Relaxed structures: SnSTe

One point defect at a time was put into SnSTe: S vacancy; S-on-Sn antisite; Te-on-Sn antisite. The perfect cell has 24 atoms. Its lattice was held, and the atoms relaxed.

SnSTe (I41md), relaxed in r2SCAN:
{"group": "I4_1md", "cell": {"a": 7.851, "c": 11.218}, "sites": [["S", "8b", 0, 0.2744, 0.1222], ["Sn", "8b", 0, 0.2429, 0.8809], ["Te", "8b", 0, 0.2686, 0.622]]}

A neutral S vacancy in SnSTe (I41md), 24-atom cell, relaxed in r2SCAN:
23
Lattice="0 7.8508 0 7.8508 0 0 0 0 -11.2177" pbc="T T T"
S 0.065 6.243 -10.158
Sn 6.379 0.416 -9.976
Sn 2.134 7.697 -9.874
Te 4.447 5.176 -9.706
S 0.45 1.944 -9.601
Te 4.129 2.402 -9.645
Sn 7.52 5.509 -7.561
Te 5.451 7.615 -7.383
Sn 0.175 2.008 -6.961
S 2.174 3.677 -6.553
Te 1.741 7.375 -6.471
Sn 4.892 3.619 -5.433
Te 0.067 6.497 -4.432
Sn 1.772 4.146 -4.09
S 3.983 5.661 -4.055
S 3.435 1.999 -3.988
Te 7.133 2.469 -3.727
Sn 3.901 1.948 -1.498
Sn 4.117 5.893 -1.477
Te 6.325 3.788 -1.418
S 2.314 7.803 -1.259
S 5.813 0.101 -1.234
Te 1.866 4.06 -1.199

A neutral S vacancy in SnSTe (I41md), 24-atom cell, relaxed in PBEsol:
23
Lattice="0 7.5933 0 7.5933 0 0 0 0 -11.1701" pbc="T T T"
S 0.077 5.897 -10.053
Sn 6.029 0.253 -9.949
Sn 2.075 7.506 -9.83
S 0.338 1.893 -9.562
Te 3.991 2.359 -9.566
Te 4.205 5.228 -9.545
Sn 7.265 5.244 -7.444
Te 5.248 7.444 -7.12
Sn 0.163 1.858 -6.95
S 2.11 3.601 -6.626
Te 1.804 7.09 -6.423
Sn 4.76 3.447 -5.517
Te 7.529 6.329 -4.45
Sn 1.731 3.992 -4.065
S 3.917 5.492 -4.074
S 3.295 1.869 -4.023
Te 6.925 2.225 -3.764
Sn 3.801 1.921 -1.511
Te 6.327 3.714 -1.458
Sn 4.035 5.77 -1.491
S 5.74 0.116 -1.393
S 2.166 0.001 -1.244
Te 1.709 3.989 -1.097

A neutral S-on-Sn antisite in SnSTe (I41md), 24-atom cell, relaxed in r2SCAN:
24
Lattice="0 7.8508 0 7.8508 0 0 0 0 -11.2177" pbc="T T T"
S 0 1.66 -10.117
Sn 1.84 0.017 -9.968
Sn 6.011 0.017 -9.968
Te 3.925 2.1 -9.836
S 0 5.963 -9.72
Te 3.925 5.842 -9.63
Sn 0 5.603 -7.084
Te 1.969 0.051 -6.962
Te 5.882 0.051 -6.962
S 1.987 4.088 -6.859
S 5.864 4.088 -6.859
S 0 1.567 -6.676
Sn 2.068 4.081 -4.349
Sn 5.783 4.081 -4.349
Te 0 1.884 -4.193
S 3.925 2.253 -4.208
Te 0 6.119 -4.168
S 3.925 5.868 -4.082
Sn 3.925 1.859 -1.519
Sn 3.925 5.906 -1.474
Te 1.808 3.862 -1.405
Te 6.043 3.862 -1.405
S 2.158 7.768 -1.41
S 5.693 7.768 -1.41

A neutral S-on-Sn antisite in SnSTe (I41md), 24-atom cell, relaxed in PBEsol:
24
Lattice="0 7.5933 0 7.5933 0 0 0 0 -11.1701" pbc="T T T"
Sn 1.788 0.052 -9.91
Sn 5.805 0.052 -9.91
S 0 1.763 -9.925
Te 3.797 2.22 -9.805
S 0 5.741 -9.759
Te 3.797 5.544 -9.485
Sn 0 5.449 -7.128
Te 2.032 0.072 -6.936
Te 5.561 0.072 -6.936
S 1.953 3.859 -6.876
S 5.64 3.859 -6.876
S 0 1.595 -6.711
Sn 1.983 3.941 -4.356
Sn 5.61 3.941 -4.356
Te 0 1.709 -4.186
S 3.797 2.087 -4.189
Te 0 6.068 -4.182
S 3.797 5.719 -4.043
Sn 3.797 1.743 -1.557
Te 1.495 3.689 -1.36
Te 6.099 3.689 -1.36
Sn 3.797 5.668 -1.404
S 1.996 7.497 -1.395
S 5.598 7.497 -1.395

A neutral Te-on-Sn antisite in SnSTe (I41md), 24-atom cell, relaxed in r2SCAN:
24
Lattice="0 7.8508 0 7.8508 0 0 0 0 -11.2177" pbc="T T T"
S 0 1.608 -10.1
Sn 1.873 7.782 -9.944
Sn 5.978 7.782 -9.944
Te 3.925 2.037 -9.822
Te 3.925 5.716 -9.755
S 0 5.952 -9.688
Te 2.097 0.036 -6.99
Te 5.754 0.036 -6.99
Te 0 2.003 -7.043
Sn 0 5.839 -6.996
S 1.928 4.127 -6.844
S 5.923 4.127 -6.844
Sn 2.045 4.032 -4.271
Sn 5.806 4.032 -4.271
Te 0 1.867 -4.234
S 3.925 2.23 -4.194
S 3.925 5.814 -4.085
Te 0 6.091 -4.094
Sn 3.925 1.84 -1.497
Sn 3.925 5.887 -1.464
Te 1.808 3.847 -1.369
Te 6.042 3.847 -1.369
S 2.155 7.763 -1.403
S 5.696 7.763 -1.403

A neutral Te-on-Sn antisite in SnSTe (I41md), 24-atom cell, relaxed in PBEsol:
24
Lattice="0 7.5933 0 7.5933 0 0 0 0 -11.1701" pbc="T T T"
S 0 1.729 -9.939
Sn 1.821 7.553 -9.9
Sn 5.772 7.553 -9.9
Te 3.797 2.26 -9.72
Te 3.797 5.288 -9.691
S 0 5.725 -9.718
Te 0 1.927 -7.05
Sn 0 5.669 -7.044
Te 2.193 0.025 -6.942
Te 5.4 0.025 -6.942
S 1.894 3.905 -6.872
S 5.699 3.905 -6.872
Sn 1.961 3.861 -4.267
Sn 5.632 3.861 -4.267
Te 0 1.541 -4.181
S 3.797 2.042 -4.154
S 3.797 5.663 -4.088
Te 0 6.09 -4.094
Sn 3.797 1.807 -1.506
Sn 3.797 5.706 -1.479
S 2.004 7.543 -1.391
S 5.589 7.543 -1.391
Te 1.488 3.746 -1.317
Te 6.106 3.746 -1.317
